Computed properties of SrAl2SnO6 (R3)

SrAl2SnO6 was derived from PbAl2SnO6 (R3; itself made from BiFeO3 by substitution) by replacing Pb by Sr.

The geometry is from PBE (GPAW, 800 eV cutoff) under symmetry constraints. Single-point runs followed with the hybrid PBE0@PBE (GPAW) and PBEsol (VASP). Values from the machine-learned potential MACE-MPA-0 follow a separate relaxation.

Computing times, on virtual CPUs of a shared server
Method | k-points | One run
PBE (GPAW) | 6×6×6 | 4.4 min on 2 CPUs
PBEsol (VASP) | 6×6×6 | not given
PBE0@PBE (GPAW) | 3×3×3 | 1.8 min on 2 CPUs
MACE-MPA-0 | n/a | under 1 s on 1 CPU
One run is the wall time to compute the 10-atom cell from scratch, at fixed geometry with those k-points, plus any analysis of its bands, orbitals and charges, which differs between methods.

data_SrAl2SnO6
_symmetry_space_group_name_H-M 'R3'
_symmetry_Int_Tables_number 146
_cell_length_a 5.288
_cell_length_b 5.288
_cell_length_c 13.716
_cell_angle_alpha 90
_cell_angle_beta 90
_cell_angle_gamma 120
loop_
_atom_site_label
_atom_site_fract_x
_atom_site_fract_y
_atom_site_fract_z
O1 0.3304 0.2861 0.2072
O2 0.0137 0.4561 0.0469
Al1 0 0 0.7832
Al2 0 0 0.2829
Sn1 0 0 0.492
Sr1 0 0 0.0256

Sr has 3 O at 2.39 Å; Al has 6 O at 1.87 to 2.08 Å; Sn has 6 O at 2.11 to 2.14 Å.

Property | Method and value
Band gap (eV) | PBE gives 2.16, PBE0@PBE gives 4.45, PBEsol gives 2.06
Formation energy (eV/atom) | PBE gives −2.470, MACE-MPA-0 gives −2.648
Volume per atom (Å³) | PBE gives 11.07, MACE-MPA-0 gives 11.13
Bulk modulus (GPa) | MACE-MPA-0 gives 153
Harmonic-mean electron mass (m_e) | PBEsol gives 0.335

In PBE the valence edge is mainly O p; the conduction edge is mainly Sn s, O p and O s.

At 0 K, MACE-MPA-0 finds no imaginary vibration in a supercell of 80 atoms.